Relaxed structures: VSi

The crystal structure of VSi was changed from Cmmm to Pnma, Pmm2 or zinc blende. The composition was held, and the atoms and the lattice relaxed within each structure's symmetry.

VSi (Pnma), unstable to distortion according to a learned potential, relaxed in PBE (GPAW):
{"group": "Pnma", "cell": {"a": 6.028, "b": 3.701, "c": 4.772}, "sites": [["Si", "4c", 0.0453, 0.25, 0.6498], ["V", "4c", 0.1772, 0.25, 0.1361]]}

VSi (F-43m), spin-polarized, unstable to distortion according to a learned potential, relaxed in PBE (GPAW):
{"group": "F-43m", "cell": {"a": 5.539}, "sites": [["Si", "4d", 0.25, 0.25, 0.75], ["V", "4a", 0, 0, 0]]}
